Computed properties of CaFe2S4 (I4/m)

This crystal was derived from BaFe2S4 (I4/m) by replacing Ba by Ca.

Method
Our DFT code relaxed the cell in HSE06, with our DFT code's soft PAW datasets, plane waves to 420 eV, Gaussian smearing of 0.02 eV, and energies, forces and stresses corrected to twice the k-points along each axis by r2SCAN's change. A copy was also relaxed with r2SCAN (our DFT code).

Computing times, on virtual CPUs of a shared AMD EPYC server
Method | k-points | One run
HSE06 (our DFT code) | 4×4×4 | 87 s on 2 CPUs
r2SCAN (our DFT code) | 6×6×6 | 82 s on 1 CPU
TASK (GPAW) | 6×6×6 | not given
MS-PBEl (VASP) | 6×6×6 | not given
HSE03 (our DFT code) | 3×3×3 | 95 s on 1 CPU
G0W0@r2SCAN (VASP) | 4×4×4 | not given
evGW0@r2SCAN (VASP) | 2×2×2 | not given
One run is the wall time to compute the 7-atom cell from scratch, at fixed geometry with those k-points, plus any analysis of its bands, orbitals and charges, which differs between methods. Semilocal runs correct the energies, forces and stresses of HSE06 (our DFT code) and HSE03 (our DFT code) for a coarse k-mesh, and a single run's time leaves them out.

A machine-learned potential finds that this structure, once disturbed, distorts and gains at least 46 meV per atom. The formation energy's elemental references include the S8 molecule. Bulk CaFe2S4 was computed with one antiparallel order, which can lower its symmetry. At its relaxed geometry under PBEsol, the parallel order ends about 160 meV per magnetic atom higher, and no other order was tried. That test may not hold for HSE06, which finds much larger moments.

Structure
The crystal is tetragonal (I4/m). Its primitive cell in extended XYZ format, in Å:
7
Lattice="-3.7805 3.7805 2.8979 3.7805 -3.7805 2.8979 3.7805 3.7805 -2.8979" pbc="T T T"
S 2.548 1.23 0
S 1.232 2.55 2.898
S 1.23 5.013 0
S 2.55 -1.232 2.898
Fe 0 3.78 1.449
Fe 3.78 0 1.449
Ca 0 0 0

Properties
Property | HSE06 | r2SCAN
Band gap (eV) | 2.58 | 1.25
Formation energy (eV/atom) | −1.019 | −1.013
Volume per atom (Å³) | 23.67 | 22.32
Harmonic-mean electron mass (m_e) | n/a | 1.826

In HSE06 the gap is indirect. The self-consistent evGW0@r2SCAN in the program VASP gives a band gap of 3.54 eV. PBEsol in our DFT code disagrees on the volume per atom, giving 18.88 Å³. The machine-learned potential SevenNet-l3i5 disagrees on the volume per atom, giving 19.03 Å³. PBEsol+DMFT in the program w2dynamics has no result, as it moved more charge than its fixed density allows.

Stability
At 0 K, HSE06 finds it unstable, with imaginary vibration at the zone centre (down to 72i cm⁻¹).